Relaxed structures: WS3

Sheets with different numbers of (001) layers were taken from layered WS3, stacked as in the bulk. Each sheet stands free in vacuum, and its atoms and in-plane lattice relaxed.

WS3 (P4/ncc), relaxed in r2SCAN+D3(BJ) (VASP):
{"group": "P4/ncc", "origin": 2, "cell": {"a": 5.799, "c": 11.382}, "sites": [["S", "4c", 0.25, 0.25, 0.0097], ["S", "8f", 0.1118, 0.6118, 0.25], ["W", "4c", 0.25, 0.25, 0.1949]]}

WS3 (P4/ncc), relaxed in rev-vdW-DF2 (VASP):
{"group": "P4/ncc", "origin": 2, "cell": {"a": 5.844, "c": 11.339}, "sites": [["S", "4c", 0.25, 0.25, 0.0078], ["S", "8f", 0.1098, 0.6098, 0.25], ["W", "4c", 0.25, 0.25, 0.1951]]}

A sheet of WS3 (P4/ncc), 1 layer, relaxed in r2SCAN+D3(BJ) (VASP):
8
Lattice="5.7912 0 0 0 5.7912 0 0 0 18.4642" pbc="T T F"
S 0 2.896 6.466
W 0 2.896 8.572
S 4.984 0.807 9.232
S 2.088 2.088 9.232
S 3.703 3.703 9.232
S 0.807 4.984 9.232
W 2.896 0 9.892
S 2.896 0 11.998

A sheet of WS3 (P4/ncc), 1 layer, relaxed in rev-vdW-DF2 (VASP):
8
Lattice="5.8302 0 0 0 5.8302 0 0 0 18.4642" pbc="T T F"
S 0 2.915 6.458
W 0 2.915 8.577
S 5.006 0.824 9.232
S 2.091 2.091 9.232
S 3.739 3.739 9.232
S 0.824 5.006 9.232
W 2.915 0 9.887
S 2.915 0 12.006

A sheet of WS3 (P4/ncc), 2 layers, relaxed in r2SCAN+D3(BJ) (VASP):
16
Lattice="5.7934 0 0 0 5.7934 0 0 0 24.1957" pbc="T T F"
S 0 2.897 6.469
W 0 2.897 8.575
S 4.986 0.801 9.213
S 2.095 2.089 9.213
S 3.698 3.705 9.213
S 0.808 4.992 9.213
W 2.897 0 9.868
S 2.897 0 11.978
S 0 2.897 12.218
W 0 2.897 14.327
S 0.801 0.808 14.982
S 3.705 2.095 14.982
S 2.089 3.698 14.982
S 4.992 4.986 14.982
W 2.897 0 15.621
S 2.897 0 17.726

A sheet of WS3 (P4/ncc), 2 layers, relaxed in rev-vdW-DF2 (VASP):
16
Lattice="5.8339 0 0 0 5.8339 0 0 0 24.1957" pbc="T T F"
S 0 2.917 6.477
W 0 2.917 8.596
S 5.009 0.819 9.231
S 2.098 2.092 9.231
S 3.736 3.741 9.231
S 0.825 5.015 9.231
W 2.917 0 9.88
S 2.917 0 12.005
S 0 2.917 12.191
W 0 2.917 14.316
S 0.819 0.825 14.965
S 3.741 2.098 14.965
S 2.092 3.736 14.965
S 5.015 5.009 14.965
W 2.917 0 15.6
S 2.917 0 17.719
